Relaxed structures: Y6N5F

The outermost plane of Y on both faces of a (010) film of Y6N5F was replaced by In or Dy. The film has 24 atoms in its cell. They relaxed, at the in-plane lattice that an earlier step gave it.

A (010) film of Y6N5F, about 10 Å thick ({110} on the underlying cubic axes), relaxed in PBEsol (our DFT code):
24
Lattice="5.9477 0 0 -1.9953 5.6133 0 0 0 21.7642" pbc="T T F"
Y 4.032 1.513 6.39
Y -0.08 4.1 6.39
N 0 0 6.776
N 1.976 2.807 6.778
N -0.998 2.807 8.094
Y 0.925 1.444 8.179
Y 3.027 4.169 8.179
F 2.974 0 8.469
N 0 0 10.1
Y 3.971 1.451 10.117
N 1.976 2.807 10.121
Y -0.019 4.162 10.117
N 2.974 0 11.644
Y 0.979 1.355 11.647
Y 2.973 4.258 11.647
N -0.998 2.807 11.664
F 1.976 2.807 13.295
Y 4.025 1.363 13.585
Y -0.073 4.251 13.585
N 0 0 13.67
N 2.974 0 14.986
N -0.998 2.807 14.988
Y 0.918 1.293 15.374
Y 3.034 4.32 15.374

A (010) film of Y6N5F, about 10 Å thick ({110} on the underlying cubic axes), relaxed in r2SCAN (our DFT code):
24
Lattice="5.9477 0 0 -1.9953 5.6133 0 0 0 21.7642" pbc="T T F"
Y 4.031 1.511 6.282
Y -0.078 4.102 6.282
N 0 0 6.721
N 1.976 2.807 6.724
Y 0.921 1.446 8.121
N -0.998 2.807 8.082
Y 3.031 4.168 8.121
F 2.974 0 8.484
N 0 0 10.101
Y 3.97 1.455 10.097
N 1.976 2.807 10.121
Y -0.018 4.158 10.097
N 2.974 0 11.643
Y 0.98 1.351 11.667
N -0.998 2.807 11.663
Y 2.973 4.262 11.667
F 1.976 2.807 13.28
Y 4.029 1.361 13.643
Y -0.076 4.252 13.643
N 0 0 13.682
N 2.974 0 15.04
N -0.998 2.807 15.043
Y 0.919 1.295 15.482
Y 3.033 4.318 15.482

A (010) film of Y6N5F, about 10 Å thick ({110} on the underlying cubic axes), relaxed in LDA (CP2K):
24
Lattice="5.9477 0 0 -1.9953 5.6133 0 0 0 21.7642" pbc="T T F"
Y 4.035 1.52 6.468
Y -0.083 4.094 6.468
N 0 0 6.846
N 1.976 2.807 6.847
N -0.998 2.807 8.131
Y 0.929 1.441 8.222
Y 3.024 4.172 8.222
F 2.974 0 8.491
N 0 0 10.116
Y 3.97 1.452 10.126
N 1.976 2.807 10.136
Y -0.018 4.161 10.126
N 2.974 0 11.628
Y 0.98 1.355 11.638
N -0.998 2.807 11.648
Y 2.972 4.259 11.638
F 1.976 2.807 13.273
Y 4.021 1.366 13.542
Y -0.069 4.248 13.542
N 0 0 13.633
N 2.974 0 14.917
N -0.998 2.807 14.918
Y 0.915 1.287 15.296
Y 3.038 4.326 15.296

A (010) film of Y6N5F, about 10 Å thick ({110} on the underlying cubic axes), with In for the outermost Y, relaxed in PBEsol (our DFT code):
24
Lattice="5.9477 0 0 -1.9953 5.6133 0 0 0 21.9853" pbc="T T F"
In 3.932 1.371 6.525
In 0.021 4.242 6.525
N 0 0 6.81
N 1.976 2.807 6.815
Y 0.846 1.498 8.221
Y 3.106 4.116 8.221
N -0.998 2.807 8.436
F 2.974 0 8.686
N 0 0 10.185
Y 3.969 1.453 10.223
N 1.976 2.807 10.2
Y -0.017 4.16 10.223
N 2.974 0 11.785
Y 0.981 1.354 11.762
N -0.998 2.807 11.8
Y 2.971 4.26 11.762
F 1.976 2.807 13.299
N 0 0 13.549
Y 4.104 1.309 13.764
Y -0.151 4.304 13.764
N 2.974 0 15.17
N -0.998 2.807 15.175
In 1.018 1.436 15.46
In 2.934 4.178 15.46

A (010) film of Y6N5F, about 10 Å thick ({110} on the underlying cubic axes), with In for the outermost Y, relaxed in r2SCAN (our DFT code):
24
Lattice="5.9477 0 0 -1.9953 5.6133 0 0 0 21.9853" pbc="T T F"
In 3.922 1.357 6.46
In 0.03 4.256 6.46
N 0 0 6.761
N 1.976 2.807 6.766
Y 0.848 1.497 8.183
Y 3.104 4.117 8.183
N -0.998 2.807 8.397
F 2.974 0 8.664
N 0 0 10.176
Y 3.969 1.454 10.215
N 1.976 2.807 10.19
Y -0.016 4.159 10.215
N 2.974 0 11.795
Y 0.981 1.352 11.77
N -0.998 2.807 11.809
Y 2.971 4.261 11.77
F 1.976 2.807 13.321
N 0 0 13.588
Y 4.102 1.31 13.802
Y -0.15 4.303 13.802
N 2.974 0 15.219
N -0.998 2.807 15.225
In 1.028 1.45 15.525
In 2.924 4.164 15.525

A (010) film of Y6N5F, about 10 Å thick ({110} on the underlying cubic axes), with In for the outermost Y, relaxed in LDA (CP2K):
24
Lattice="5.9477 0 0 -1.9953 5.6133 0 0 0 21.9853" pbc="T T F"
In 3.927 1.365 6.597
In 0.025 4.248 6.597
N 0 0 6.884
N 1.976 2.807 6.89
Y 0.84 1.502 8.262
Y 3.112 4.112 8.262
N -0.998 2.807 8.47
F 2.974 0 8.716
N 0 0 10.202
Y 3.967 1.452 10.232
N 1.976 2.807 10.216
Y -0.015 4.161 10.232
N 2.974 0 11.769
Y 0.983 1.355 11.753
N -0.998 2.807 11.784
Y 2.97 4.259 11.753
F 1.976 2.807 13.27
N 0 0 13.515
Y 4.11 1.305 13.723
Y -0.158 4.308 13.723
N 2.974 0 15.095
N -0.998 2.807 15.101
In 1.023 1.442 15.388
In 2.93 4.172 15.388
